Crystal record: ZrTaNb2 (Fm-3m)

The starting structure is a calculated one from the Alexandria database (agm002753704).

Method
r2SCAN: meta-GGA DFT (our DFT code), gave the structure
PBEsol: plane-wave DFT (our DFT code), relaxed for itself

Computing times, on virtual CPUs of a shared AMD EPYC server
Method | k-points | One run
r2SCAN (our DFT code) | 9×9×9 | 23 s on 1 CPU
PBEsol (our DFT code) | 9×9×9 | 14 s on 1 CPU
SCAN (VASP) | 9×9×9 | not given
TM (VASP) | 9×9×9 | not given
HSE06 (our DFT code) | 7×7×7 | 37 s on 2 CPUs
RPA@r2SCAN (VASP) | n/a | not given
PBEsol+DMFT (w2dynamics) | 16×16×16 | not given
One run is the wall time to compute the 4-atom cell from scratch, at fixed geometry with those k-points, plus any analysis of its bands, orbitals and charges, which differs between methods. The RPA's time for a cell covers about twenty starts of its program, on the primitive cell and several k-meshes, which count as one run. DMFT's k-points and times are for primitive cells, which can have fewer atoms, and one run covers its bands and all the iterations of its loop.

The plasma energy is the unscreened one, from the bands' slopes on the Fermi surface, which was sampled on a fine grid of its own, and not on the k-mesh. It is not the plasmon's energy, which is shifted by transitions between bands. Among metals that have been measured, Drude fits to optical data mostly come within 10% of such values for simple and noble metals. They are up to about 40% lower for transition metals and their compounds, and lower still for strongly correlated ones. Spin-orbit coupling can matter with Ta: in tests on metals with 5d elements, it lowered the plasma energy by 5% typically and 17% at most. The product ρλ of resistivity and mean free path follows from the Fermi surface alone, which was sampled on a fine grid of its own, and not on the k-mesh. It assumes one mean free path λ for all electrons, and gives neither ρ nor λ by itself. The smaller it is, the less resistivity a thin film's or wire's surfaces add. As a guide to real films it is rough: among metals that have been measured, fits to resistivity against thickness match it for some, and are larger for most, at times tenfold. Spin-orbit coupling can matter with Ta: in tests on W and Pt, it raised ρλ by 10 to 25%.

Structure
The crystal is cubic (Fm-3m). Its primitive cell in POSCAR format:
ZrTaNb2
1.0
0 3.3639 3.3639
3.3639 0 3.3639
3.3639 3.3639 0
Zr Nb Ta
1 2 1
Direct
0 0 0
0.25 0.25 0.25
0.75 0.75 0.75
0.5 0.5 0.5

Properties
Property | Method and value
Formation energy (eV/atom) | r2SCAN gives 0.086, PBEsol gives 0.070
Volume per atom (Å³) | r2SCAN gives 19.03, PBEsol gives 18.45
Drude plasma energy (mean over directions), in eV | r2SCAN gives 7.62, PBEsol gives 7.95
Resistivity times mean free path, ρλ (mean over directions), in 10⁻¹⁶ Ω m² | r2SCAN gives 4.60, PBEsol gives 4.22

It has no band gap in r2SCAN, and the states at the Fermi level are mainly Nb d and Zr d. It has none in HSE06 either. Dynamical mean-field theory (PBEsol+DMFT in w2dynamics; U = 3 eV and J = 0.48 eV on Nb d) describes the paramagnet at 600 K. Such results depend on U and J. The paramagnet is a Fermi liquid. It has a mass enhancement of 1.1 and no large unscreened d moment.

Stability
At 0 K, PBEsol finds an imaginary vibration in a supercell of 256 atoms, which may only come from too few k-points. In r2SCAN it is unstable against its elements. The RPA's numerical error is about 5 meV per atom in a crystal with a clear gap and 15 in one without, or at times three times that, so it doesn't resolve smaller differences. In RPA@r2SCAN (VASP), at the r2SCAN geometry, this crystal's formation energy from the elements is 0.087 eV/atom.